Relaxed structures: Ga2PAs

Biaxial strain was applied to Ga2PAs in the (010) plane. Positive strain is tensile. Indices refer to the conventional cell of the ordered crystal (Cm). On the cubic axes of the simpler crystal in which P and As aren't told apart, (010) is of the type {110}. The atoms and the rest of the lattice relaxed, so that the only stress is the imposed one.

Ga2PAs (Cm), relaxed in LDA (CP2K):
{"group": "Cm", "cell": {"a": 12.918, "b": 3.897, "c": 6.751, "beta": 100.03}, "sites": [["As", "2a", 0.1864, 0.5, 0.5594], ["As", "2a", 0.438, 0, 0.8147], ["Ga", "2a", 0.0041, 0, 0.0081], ["Ga", "2a", 0.2473, 0, 0.7573], ["Ga", "2a", 0.2526, 0.5, 0.2433], ["Ga", "2a", 0.4959, 0, 0.4914], ["P", "2a", 0.1887, 0, 0.0662], ["P", "2a", 0.437, 0.5, 0.3095]]}

Ga2PAs (Cm), +1% biaxial strain in the (010) plane, relaxed in r2SCAN (our DFT code):
{"group": "Cm", "cell": {"a": 13.159, "b": 3.911, "c": 6.875, "beta": 100.03}, "sites": [["As", "2a", 0.1862, 0.5, 0.5589], ["As", "2a", 0.4378, 0, 0.8141], ["Ga", "2a", 0.0041, 0, 0.0086], ["Ga", "2a", 0.2477, 0, 0.7576], ["Ga", "2a", 0.2527, 0.5, 0.2441], ["Ga", "2a", 0.4964, 0, 0.4925], ["P", "2a", 0.1884, 0, 0.065], ["P", "2a", 0.4367, 0.5, 0.3091]]}

Ga2PAs (Cm), +1% biaxial strain in the (010) plane, relaxed in PBEsol (our DFT code):
{"group": "Cm", "cell": {"a": 13.133, "b": 3.902, "c": 6.862, "beta": 100.03}, "sites": [["As", "2a", 0.1862, 0.5, 0.5586], ["As", "2a", 0.4378, 0, 0.8141], ["Ga", "2a", 0.0043, 0, 0.0089], ["Ga", "2a", 0.2476, 0, 0.758], ["Ga", "2a", 0.2528, 0.5, 0.2439], ["Ga", "2a", 0.4962, 0, 0.4923], ["P", "2a", 0.1884, 0, 0.0653], ["P", "2a", 0.4367, 0.5, 0.3089]]}

Ga2PAs (Cm), +1% biaxial strain in the (010) plane, relaxed in LDA (CP2K):
{"group": "Cm", "cell": {"a": 13.047, "b": 3.876, "c": 6.818, "beta": 100.03}, "sites": [["As", "2a", 0.1862, 0.5, 0.5587], ["As", "2a", 0.4377, 0, 0.814], ["Ga", "2a", 0.0043, 0, 0.0089], ["Ga", "2a", 0.2476, 0, 0.7581], ["Ga", "2a", 0.2528, 0.5, 0.244], ["Ga", "2a", 0.4962, 0, 0.4922], ["P", "2a", 0.1884, 0, 0.0653], ["P", "2a", 0.4367, 0.5, 0.3088]]}

Ga2PAs (Cm), +2% biaxial strain in the (010) plane, relaxed in r2SCAN (our DFT code):
{"group": "Cm", "cell": {"a": 13.289, "b": 3.894, "c": 6.943, "beta": 100.03}, "sites": [["As", "2a", 0.186, 0.5, 0.5584], ["As", "2a", 0.4376, 0, 0.8135], ["Ga", "2a", 0.0042, 0, 0.0091], ["Ga", "2a", 0.2479, 0, 0.7582], ["Ga", "2a", 0.2529, 0.5, 0.2447], ["Ga", "2a", 0.4966, 0, 0.4931], ["P", "2a", 0.1882, 0, 0.0644], ["P", "2a", 0.4366, 0.5, 0.3085]]}

Ga2PAs (Cm), +2% biaxial strain in the (010) plane, relaxed in PBEsol (our DFT code):
{"group": "Cm", "cell": {"a": 13.263, "b": 3.884, "c": 6.93, "beta": 100.03}, "sites": [["As", "2a", 0.186, 0.5, 0.558], ["As", "2a", 0.4375, 0, 0.8134], ["Ga", "2a", 0.0044, 0, 0.0095], ["Ga", "2a", 0.2478, 0, 0.7587], ["Ga", "2a", 0.253, 0.5, 0.2445], ["Ga", "2a", 0.4965, 0, 0.493], ["P", "2a", 0.1882, 0, 0.0646], ["P", "2a", 0.4365, 0.5, 0.3083]]}

Ga2PAs (Cm), +2% biaxial strain in the (010) plane, relaxed in LDA (CP2K):
{"group": "Cm", "cell": {"a": 13.177, "b": 3.858, "c": 6.886, "beta": 100.03}, "sites": [["As", "2a", 0.186, 0.5, 0.5581], ["As", "2a", 0.4375, 0, 0.8134], ["Ga", "2a", 0.0044, 0, 0.0095], ["Ga", "2a", 0.2478, 0, 0.7587], ["Ga", "2a", 0.253, 0.5, 0.2446], ["Ga", "2a", 0.4965, 0, 0.4929], ["P", "2a", 0.1882, 0, 0.0646], ["P", "2a", 0.4366, 0.5, 0.3082]]}

Ga2PAs (Cm), +3% biaxial strain in the (010) plane, relaxed in r2SCAN (our DFT code):
{"group": "Cm", "cell": {"a": 13.419, "b": 3.879, "c": 7.011, "beta": 100.03}, "sites": [["As", "2a", 0.1859, 0.5, 0.558], ["As", "2a", 0.4374, 0, 0.813], ["Ga", "2a", 0.0043, 0, 0.0095], ["Ga", "2a", 0.2481, 0, 0.7587], ["Ga", "2a", 0.253, 0.5, 0.2451], ["Ga", "2a", 0.4969, 0, 0.4936], ["P", "2a", 0.188, 0, 0.0639], ["P", "2a", 0.4364, 0.5, 0.3081]]}

Ga2PAs (Cm), +3% biaxial strain in the (010) plane, relaxed in PBEsol (our DFT code):
{"group": "Cm", "cell": {"a": 13.393, "b": 3.868, "c": 6.998, "beta": 100.03}, "sites": [["As", "2a", 0.1858, 0.5, 0.5576], ["As", "2a", 0.4373, 0, 0.8129], ["Ga", "2a", 0.0045, 0, 0.01], ["Ga", "2a", 0.248, 0, 0.7592], ["Ga", "2a", 0.2532, 0.5, 0.245], ["Ga", "2a", 0.4968, 0, 0.4935], ["P", "2a", 0.188, 0, 0.064], ["P", "2a", 0.4364, 0.5, 0.3078]]}

Ga2PAs (Cm), +3% biaxial strain in the (010) plane, relaxed in LDA (CP2K):
{"group": "Cm", "cell": {"a": 13.306, "b": 3.842, "c": 6.953, "beta": 100.03}, "sites": [["As", "2a", 0.1858, 0.5, 0.5577], ["As", "2a", 0.4373, 0, 0.8129], ["Ga", "2a", 0.0045, 0, 0.01], ["Ga", "2a", 0.248, 0, 0.7593], ["Ga", "2a", 0.2532, 0.5, 0.245], ["Ga", "2a", 0.4968, 0, 0.4935], ["P", "2a", 0.188, 0, 0.064], ["P", "2a", 0.4364, 0.5, 0.3077]]}

Ga2PAs (Cm), +3% biaxial strain in the (010) plane, other dimensions held, relaxed in r2SCAN (our DFT code):
{"group": "Cm", "cell": {"a": 13.419, "b": 3.93, "c": 7.011, "beta": 100.03}, "sites": [["As", "2a", 0.1861, 0.5, 0.5587], ["As", "2a", 0.4376, 0, 0.8136], ["Ga", "2a", 0.0041, 0, 0.0089], ["Ga", "2a", 0.2479, 0, 0.7581], ["Ga", "2a", 0.2528, 0.5, 0.2446], ["Ga", "2a", 0.4967, 0, 0.4931], ["P", "2a", 0.1882, 0, 0.0644], ["P", "2a", 0.4366, 0.5, 0.3086]]}

Ga2PAs (Cm), +3% biaxial strain in the (010) plane, other dimensions held, relaxed in PBEsol (our DFT code):
{"group": "Cm", "cell": {"a": 13.393, "b": 3.923, "c": 6.998, "beta": 100.03}, "sites": [["As", "2a", 0.186, 0.5, 0.5584], ["As", "2a", 0.4376, 0, 0.8136], ["Ga", "2a", 0.0043, 0, 0.0093], ["Ga", "2a", 0.2478, 0, 0.7585], ["Ga", "2a", 0.253, 0.5, 0.2444], ["Ga", "2a", 0.4965, 0, 0.4928], ["P", "2a", 0.1882, 0, 0.0646], ["P", "2a", 0.4366, 0.5, 0.3084]]}

Ga2PAs (Cm), +3% biaxial strain in the (010) plane, other dimensions held, relaxed in LDA (CP2K):
{"group": "Cm", "cell": {"a": 13.306, "b": 3.897, "c": 6.953, "beta": 100.03}, "sites": [["As", "2a", 0.186, 0.5, 0.5584], ["As", "2a", 0.4376, 0, 0.8136], ["Ga", "2a", 0.0043, 0, 0.0093], ["Ga", "2a", 0.2478, 0, 0.7585], ["Ga", "2a", 0.253, 0.5, 0.2445], ["Ga", "2a", 0.4965, 0, 0.4928], ["P", "2a", 0.1882, 0, 0.0646], ["P", "2a", 0.4366, 0.5, 0.3083]]}
